Relaxed structures: Ba2In2O5

In Ba2In2O5, every In atom was replaced by Al, Ga or Y. Each began in the structure of Ba2In2O5, and the atoms and the lattice relaxed within its symmetry.

Ba2In2O5 (C2/m), relaxed in r2SCAN+D3(BJ)-ATM:
{"group": "C2/m", "cell": {"a": 11.777, "b": 4.349, "c": 6.325, "beta": 109.28}, "sites": [["Ba", "4i", 0.1091, 0.5, 0.3258], ["In", "4i", 0.1461, 0, 0.8773], ["O", "2a", 0, 0, 0], ["O", "4i", 0.1524, 0, 0.5593], ["O", "4i", 0.1645, 0.5, 0.9306]]}

Ba2Al2O5 (C2/m), relaxed in PBEsol:
{"group": "C2/m", "cell": {"a": 10.406, "b": 3.84, "c": 6.404, "beta": 101.91}, "sites": [["Al", "4i", 0.1537, 0, 0.9022], ["Ba", "4i", 0.0965, 0.5, 0.3277], ["O", "2a", 0, 0, 0], ["O", "4i", 0.1388, 0, 0.6215], ["O", "4i", 0.1751, 0.5, 0.9488]]}

Ba2Al2O5 (C2/m), relaxed in r2SCAN+D3(BJ)-ATM:
{"group": "C2/m", "cell": {"a": 10.365, "b": 3.828, "c": 6.486, "beta": 101.68}, "sites": [["Al", "4i", 0.154, 0, 0.904], ["Ba", "4i", 0.0954, 0.5, 0.3268], ["O", "2a", 0, 0, 0], ["O", "4i", 0.137, 0, 0.6277], ["O", "4i", 0.1757, 0.5, 0.9491]]}

Ba2Ga2O5 (C2/m), relaxed in r2SCAN+D3(BJ)-ATM:
{"group": "C2/m", "cell": {"a": 10.755, "b": 4.03, "c": 6.347, "beta": 103.14}, "sites": [["Ba", "4i", 0.0993, 0.5, 0.3256], ["Ga", "4i", 0.1532, 0, 0.8945], ["O", "2a", 0, 0, 0], ["O", "4i", 0.1433, 0, 0.6032], ["O", "4i", 0.1741, 0.5, 0.9441]]}

Ba2Y2O5 (C2/m), relaxed in r2SCAN+D3(BJ)-ATM:
{"group": "C2/m", "cell": {"a": 12.307, "b": 4.291, "c": 7.062, "beta": 123.71}, "sites": [["Ba", "4i", 0.1298, 0.5, 0.9779], ["O", "2a", 0, 0, 0], ["O", "4i", 0.1133, 0, 0.7266], ["O", "4i", 0.1558, 0.5, 0.3811], ["Y", "4i", 0.1125, 0, 0.4128]]}

Ba2Ga2O5 (C2/m), held on the lattice of Ba2In2O5, relaxed in r2SCAN:
{"group": "C2/m", "cell": {"a": 11.829, "b": 4.346, "c": 6.357, "beta": 108.98}, "sites": [["Ba", "4i", 0.1053, 0.5, 0.3236], ["Ga", "4i", 0.1565, 0, 0.8908], ["O", "2a", 0, 0, 0], ["O", "4i", 0.1474, 0, 0.5981], ["O", "4i", 0.1759, 0.5, 0.9439]]}

Ba2Ga2O5 (C2/m), held on the lattice of Ba2In2O5, relaxed in PBEsol:
{"group": "C2/m", "cell": {"a": 11.781, "b": 4.334, "c": 6.312, "beta": 109.55}, "sites": [["Ba", "4i", 0.1067, 0.5, 0.3223], ["Ga", "4i", 0.1555, 0, 0.8881], ["O", "2a", 0, 0, 0], ["O", "4i", 0.1487, 0, 0.593], ["O", "4i", 0.1745, 0.5, 0.9422]]}

Ba2Ga2O5 (C2/m), held on the lattice of Ba2In2O5, relaxed in r2SCAN+D3(BJ)-ATM:
{"group": "C2/m", "cell": {"a": 11.778, "b": 4.349, "c": 6.325, "beta": 109.28}, "sites": [["Ba", "4i", 0.105, 0.5, 0.3247], ["Ga", "4i", 0.156, 0, 0.891], ["O", "2a", 0, 0, 0], ["O", "4i", 0.1471, 0, 0.597], ["O", "4i", 0.1753, 0.5, 0.942]]}
